Relaxed structures: AuIn2

The amount of Ti in AuIn2 was varied, by putting it in place of one In atom in cells of 24, 12 and 6 atoms. In each cell the atoms and the lattice relaxed.

AuIn2 (Fm-3m), relaxed in SG4 (VASP):
{"group": "Fm-3m", "cell": {"a": 6.523}, "sites": [["Au", "4a", 0, 0, 0], ["In", "8c", 0.25, 0.25, 0.25]]}

AuIn2 (Fm-3m), relaxed in AM05 (Quantum ESPRESSO):
{"group": "Fm-3m", "cell": {"a": 6.532}, "sites": [["Au", "4a", 0, 0, 0], ["In", "8c", 0.25, 0.25, 0.25]]}

Ti substituting for In in AuIn2 (Fm-3m), 6.25% Ti, relaxed in r2SCAN (our DFT code):
{"group": "F-43m", "cell": {"a": 13.062}, "sites": [["Au", "16e", 0.1203, 0.1203, 0.1203], ["Au", "16e", 0.1244, 0.1244, 0.6244], ["In", "4b", 0, 0, 0.5], ["In", "4c", 0.25, 0.25, 0.25], ["In", "4d", 0.25, 0.25, 0.75], ["In", "24f", 0, 0, 0.248], ["In", "24g", 0.0019, 0.25, 0.25], ["Ti", "4a", 0, 0, 0]]}

Ti substituting for In in AuIn2 (Fm-3m), 6.25% Ti, relaxed in PBEsol (our DFT code):
{"group": "F-43m", "cell": {"a": 12.996}, "sites": [["Au", "16e", 0.1205, 0.1205, 0.1205], ["Au", "16e", 0.1243, 0.1243, 0.6243], ["In", "4b", 0, 0, 0.5], ["In", "4c", 0.25, 0.25, 0.25], ["In", "4d", 0.25, 0.25, 0.75], ["In", "24f", 0, 0, 0.2477], ["In", "24g", 0.0017, 0.25, 0.25], ["Ti", "4a", 0, 0, 0]]}

Ti substituting for In in AuIn2 (Fm-3m), 6.25% Ti, relaxed in HSE06 (our DFT code):
{"group": "F-43m", "cell": {"a": 13.073}, "sites": [["Au", "16e", 0.1201, 0.1201, 0.1201], ["Au", "16e", 0.1244, 0.1244, 0.6244], ["In", "4b", 0, 0, 0.5], ["In", "4c", 0.25, 0.25, 0.25], ["In", "4d", 0.25, 0.25, 0.75], ["In", "24f", 0, 0, 0.2477], ["In", "24g", 0.0019, 0.25, 0.25], ["Ti", "4a", 0, 0, 0]]}

Ti substituting for In in AuIn2 (Fm-3m), 6.25% Ti, relaxed in HISS (our DFT code):
{"group": "F-43m", "cell": {"a": 12.993}, "sites": [["Au", "16e", 0.1204, 0.1204, 0.1204], ["Au", "16e", 0.1245, 0.1245, 0.6245], ["In", "4b", 0, 0, 0.5], ["In", "4c", 0.25, 0.25, 0.25], ["In", "4d", 0.25, 0.25, 0.75], ["In", "24f", 0, 0, 0.2478], ["In", "24g", 0.002, 0.25, 0.25], ["Ti", "4a", 0, 0, 0]]}

Ti substituting for In in AuIn2 (Fm-3m), 12.5% Ti, spin-polarized, relaxed in r2SCAN (our DFT code):
{"group": "P-43m", "cell": {"a": 6.512}, "sites": [["Au", "4e", 0.2405, 0.2405, 0.7595], ["In", "1b", 0.5, 0.5, 0.5], ["In", "3c", 0, 0.5, 0.5], ["In", "3d", 0, 0, 0.5], ["Ti", "1a", 0, 0, 0]]}

Ti substituting for In in AuIn2 (Fm-3m), 12.5% Ti, spin-polarized, relaxed in PBEsol (our DFT code):
{"group": "P-43m", "cell": {"a": 6.472}, "sites": [["Au", "4e", 0.2402, 0.2402, 0.7598], ["In", "1b", 0.5, 0.5, 0.5], ["In", "3c", 0, 0.5, 0.5], ["In", "3d", 0, 0, 0.5], ["Ti", "1a", 0, 0, 0]]}

Ti substituting for In in AuIn2 (Fm-3m), 12.5% Ti, spin-polarized, relaxed in HSE06 (our DFT code) (doubtful):
{"group": "P-43m", "cell": {"a": 6.524}, "sites": [["Au", "4e", 0.2416, 0.2416, 0.7584], ["In", "1b", 0.5, 0.5, 0.5], ["In", "3c", 0, 0.5, 0.5], ["In", "3d", 0, 0, 0.5], ["Ti", "1a", 0, 0, 0]]}

Ti substituting for In in AuIn2 (Fm-3m), 12.5% Ti, spin-polarized, relaxed in HISS (our DFT code) (doubtful):
{"group": "P-43m", "cell": {"a": 6.492}, "sites": [["Au", "4e", 0.2436, 0.2436, 0.7564], ["In", "1b", 0.5, 0.5, 0.5], ["In", "3c", 0, 0.5, 0.5], ["In", "3d", 0, 0, 0.5], ["Ti", "1a", 0, 0, 0]]}

Ti substituting for In in AuIn2 (Fm-3m), 25% Ti, relaxed in r2SCAN (our DFT code):
6
Lattice="3.1882 -3.1882 0 3.1882 3.1882 0 0 0 6.5338" pbc="T T T"
Au 0 0 0.103
In 1.594 -1.594 1.633
Ti 1.594 1.594 1.633
Au 3.188 0 3.164
In 1.594 -1.594 4.9
In 1.594 1.594 4.9

Ti substituting for In in AuIn2 (Fm-3m), 25% Ti, relaxed in PBEsol (our DFT code):
6
Lattice="3.1668 -3.1668 0 3.1668 3.1668 0 0 0 6.5072" pbc="T T T"
Au 0 0 0.098
In 1.583 -1.583 1.627
Ti 1.583 1.583 1.627
Au 3.167 0 3.156
In 1.583 -1.583 4.88
In 1.583 1.583 4.88

Ti substituting for In in AuIn2 (Fm-3m), 25% Ti, relaxed in SG4 (VASP):
6
Lattice="3.1652 -3.1652 0 3.1652 3.1652 0 0 0 6.4976" pbc="T T T"
Au 0 0 0.094
In 1.583 -1.583 1.624
Ti 1.583 1.583 1.624
Au 3.165 0 3.155
In 1.583 -1.583 4.873
In 1.583 1.583 4.873

Ti substituting for In in AuIn2 (Fm-3m), 25% Ti, relaxed in AM05 (Quantum ESPRESSO):
6
Lattice="3.1643 -3.1643 0 3.1643 3.1643 0 0 0 6.5003" pbc="T T T"
Au 0 0 0.096
In 1.582 -1.582 1.625
Ti 1.582 1.582 1.625
Au 3.164 0 3.154
In 1.582 -1.582 4.875
In 1.582 1.582 4.875

Ti substituting for In in AuIn2 (Fm-3m), 25% Ti, relaxed in HSE06 (our DFT code):
6
Lattice="3.191 -3.191 0 3.191 3.191 0 0 0 6.5089" pbc="T T T"
Au 0 0 0.105
In 1.595 -1.595 1.627
Ti 1.595 1.595 1.627
Au 3.191 0 3.149
In 1.595 -1.595 4.882
In 1.595 1.595 4.882

Ti substituting for In in AuIn2 (Fm-3m), 25% Ti, relaxed in HISS (our DFT code):
6
Lattice="3.1809 -3.1809 0 3.1809 3.1809 0 0 0 6.4689" pbc="T T T"
Au 0 0 0.104
In 1.59 -1.59 1.617
Ti 1.59 1.59 1.617
Au 3.181 0 3.131
In 1.59 -1.59 4.852
In 1.59 1.59 4.852
